Relaxed structures: InAlO3

A uniaxial stress strained InAlO3 along [0001]. Positive strain is tensile. Indices refer to the conventional cell of the ordered crystal (P63/mmc). The atoms and the rest of the lattice relaxed, so that the only stress is the imposed one.

InAlO3 (P63/mmc), -1% uniaxial strain along [0001], relaxed in PBEsol (VASP):
{"group": "P6_3/mmc", "cell": {"a": 3.266, "c": 11.787}, "sites": [["Al", "2d", "1/3", "2/3", 0.75], ["In", "2a", 0, 0, 0], ["O", "2b", 0, 0, 0.25], ["O", "4f", "1/3", "2/3", 0.5913]]}

InAlO3 (P63/mmc), -0.5% uniaxial strain along [0001], relaxed in PBEsol (VASP):
{"group": "P6_3/mmc", "cell": {"a": 3.261, "c": 11.846}, "sites": [["Al", "2d", "1/3", "2/3", 0.75], ["In", "2a", 0, 0, 0], ["O", "2b", 0, 0, 0.25], ["O", "4f", "1/3", "2/3", 0.5915]]}

InAlO3 (P63/mmc), +0.5% uniaxial strain along [0001], relaxed in PBEsol (VASP):
{"group": "P6_3/mmc", "cell": {"a": 3.251, "c": 11.966}, "sites": [["Al", "2d", "1/3", "2/3", 0.75], ["In", "2a", 0, 0, 0], ["O", "2b", 0, 0, 0.25], ["O", "4f", "1/3", "2/3", 0.592]]}

InAlO3 (P63/mmc), +1% uniaxial strain along [0001], relaxed in PBEsol (VASP):
{"group": "P6_3/mmc", "cell": {"a": 3.246, "c": 12.025}, "sites": [["Al", "2d", "1/3", "2/3", 0.75], ["In", "2a", 0, 0, 0], ["O", "2b", 0, 0, 0.25], ["O", "4f", "1/3", "2/3", 0.5921]]}

InAlO3 (P63/mmc), +1% uniaxial strain along [0001], other dimensions held, relaxed in PBEsol (VASP):
{"group": "P6_3/mmc", "cell": {"a": 3.256, "c": 12.025}, "sites": [["Al", "2d", "1/3", "2/3", 0.75], ["In", "2a", 0, 0, 0], ["O", "2b", 0, 0, 0.25], ["O", "4f", "1/3", "2/3", 0.592]]}
